Relaxed structures: RuRh3

Films of RuRh3 with (100) faces were cut to different thicknesses. Each has the bulk's composition, and bare surfaces. The in-plane lattice was held at the bulk's, and all atoms relaxed.

RuRh3 (I4/mmm), relaxed in PBEsol (VASP):
{"group": "I4/mmm", "cell": {"a": 3.771, "c": 7.565}, "sites": [["Rh", "2b", 0, 0, 0.5], ["Rh", "4d", 0, 0.5, 0.25], ["Ru", "2a", 0, 0, 0]]}

RuRh3 (I4/mmm), relaxed in r2SCAN-L (VASP):
{"group": "I4/mmm", "cell": {"a": 3.818, "c": 7.662}, "sites": [["Rh", "2b", 0, 0, 0.5], ["Rh", "4d", 0, 0.5, 0.25], ["Ru", "2a", 0, 0, 0]]}

The (100) surface of RuRh3 (I4/mmm), 3.8 Å film, relaxed in r2SCAN (VASP):
8
Lattice="7.6175 0 0 0 3.7939 0 0 0 14.8853" pbc="T T F"
Rh 0 1.897 6.367
Rh 2.112 0 6.561
Rh 5.505 0 6.561
Ru 3.809 1.897 6.879
Ru 0 0 8.006
Rh 1.697 1.897 8.325
Rh 5.921 1.897 8.325
Rh 3.809 0 8.519

The (100) surface of RuRh3 (I4/mmm), 3.8 Å film, relaxed in PBEsol (VASP):
8
Lattice="7.5648 0 0 0 3.7705 0 0 0 14.8853" pbc="T T F"
Rh 0 1.885 6.413
Rh 2.053 0 6.566
Rh 5.512 0 6.566
Ru 3.782 1.885 6.822
Ru 0 0 8.063
Rh 1.73 1.885 8.319
Rh 5.835 1.885 8.319
Rh 3.782 0 8.473

The (100) surface of RuRh3 (I4/mmm), 5.7 Å film, relaxed in r2SCAN (VASP):
12
Lattice="7.6175 0 0 0 3.7939 0 0 0 16.7705" pbc="T T F"
Rh 1.935 0 6.558
Rh 5.683 0 6.558
Rh 0 1.897 6.557
Ru 3.809 1.897 6.587
Ru 0 0 8.385
Rh 3.809 0 8.385
Rh 1.905 1.897 8.385
Rh 5.712 1.897 8.385
Rh 1.935 0 10.212
Rh 5.683 0 10.212
Rh 0 1.897 10.214
Ru 3.809 1.897 10.184

The (100) surface of RuRh3 (I4/mmm), 5.7 Å film, relaxed in PBEsol (VASP):
12
Lattice="7.5648 0 0 0 3.7705 0 0 0 16.7705" pbc="T T F"
Rh 1.918 0 6.57
Rh 5.647 0 6.57
Rh 0 1.885 6.568
Ru 3.782 1.885 6.593
Ru 0 0 8.385
Rh 3.782 0 8.385
Rh 1.893 1.885 8.385
Rh 5.671 1.885 8.385
Rh 1.918 0 10.201
Rh 5.647 0 10.201
Rh 0 1.885 10.203
Ru 3.782 1.885 10.178

The (100) surface of RuRh3 (I4/mmm), 5.7 Å film, relaxed in r2SCAN-L (VASP):
12
Lattice="7.6621 0 0 0 3.8183 0 0 0 16.7705" pbc="T T F"
Rh 1.946 0 6.543
Rh 5.717 0 6.543
Rh 0 1.909 6.543
Ru 3.831 1.909 6.574
Ru 0 0 8.385
Rh 3.831 0 8.385
Rh 1.915 1.909 8.385
Rh 5.747 1.909 8.385
Rh 1.946 0 10.227
Rh 5.717 0 10.227
Rh 0 1.909 10.228
Ru 3.831 1.909 10.197

The (100) surface of RuRh3 (I4/mmm), 7.5 Å film, relaxed in r2SCAN (VASP):
16
Lattice="7.6175 0 0 0 3.7939 0 0 0 18.6558" pbc="T T F"
Rh 1.974 0 6.539
Rh 5.644 0 6.539
Rh 0 1.897 6.516
Ru 3.809 1.897 6.601
Ru 0 0 8.248
Rh 3.809 0 8.402
Rh 1.919 1.897 8.378
Rh 5.699 1.897 8.378
Rh 1.89 0 10.277
Rh 5.727 0 10.277
Rh 0 1.897 10.254
Ru 3.809 1.897 10.408
Ru 0 0 12.055
Rh 3.809 0 12.14
Rh 1.835 1.897 12.117
Rh 5.782 1.897 12.117

The (100) surface of RuRh3 (I4/mmm), 7.5 Å film, relaxed in PBEsol (VASP):
16
Lattice="7.5648 0 0 0 3.7705 0 0 0 18.6558" pbc="T T F"
Rh 0 1.885 6.542
Rh 1.947 0 6.559
Rh 5.618 0 6.559
Ru 3.782 1.885 6.61
Ru 0 0 8.279
Rh 3.782 0 8.399
Rh 1.905 1.885 8.38
Rh 5.66 1.885 8.38
Rh 1.878 0 10.275
Rh 5.687 0 10.275
Rh 0 1.885 10.257
Ru 3.782 1.885 10.377
Ru 0 0 12.046
Rh 3.782 0 12.113
Rh 1.836 1.885 12.097
Rh 5.729 1.885 12.097
